Pb8Se3STe4 (R-3m)

Pb8Se3STe4 was built from Pb2SeTe (R-3m; itself made from PbSe by substitution) by replacing 25% of the Se by S in an ordered pattern.

The geometry is from PBEsol (420 eV cutoff) under symmetry constraints. Single-point runs followed with r2SCAN+rVV10. Values from the machine-learned potential MACE-MPA-0 follow a separate relaxation.

Computing times, on virtual CPUs of a shared Intel Xeon (Granite Rapids) server
Method | k-points | One run
PBEsol | 3×3×3 | 1.7 min on 1 CPU
r2SCAN+rVV10 | 3×3×3 | 49 s on 2 CPUs
MACE-MPA-0 | n/a | under 1 s on 1 CPU
One run is the wall time to compute the 16-atom cell from scratch, at fixed geometry with those k-points, plus any analysis of its bands, orbitals and charges, which differs between methods.

Spin-orbit coupling is left out of the properties listed below, though the crystal holds Pb and Te. The formation energy's elemental references include the S8 molecule.

The crystal is trigonal (R-3m). Its primitive cell in extended XYZ format, in Å:
16
Lattice="-4.4173 2.5504 -7.2004 0 5.1007 7.2004 4.4173 2.5504 -7.2004" pbc="T T T"
S 0 5.101 -3.6
Se -2.209 1.275 -3.6
Se 0 2.55 3.6
Se 2.209 1.275 -3.6
Te 0 0 0
Te 2.209 3.826 0
Te 0 2.55 -7.2
Te -2.209 3.826 0
Pb 0 5.101 -9.123
Pb -2.177 6.358 -1.944
Pb 0 2.587 -1.944
Pb 2.177 6.358 -1.944
Pb 0 5.101 1.923
Pb 2.177 3.844 -5.257
Pb 0 7.615 -5.257
Pb -2.177 3.844 -5.257

Property | PBEsol | MACE-MPA-0 | r2SCAN+rVV10
Band gap (eV) | 0.36 | n/a | 0.67
Formation energy (eV/atom) | −0.451 | −0.491 | n/a
Volume per atom (Å³) | 30.42 | 32.40 | n/a
Bulk modulus (GPa) | n/a | 41 | n/a

In PBEsol the gap is direct in this ordered cell; the valence edge is mainly Te p, Se p and Pb s; the conduction edge is mainly Pb p.

At 0 K, MACE-MPA-0 finds a vibration that is very soft or unstable.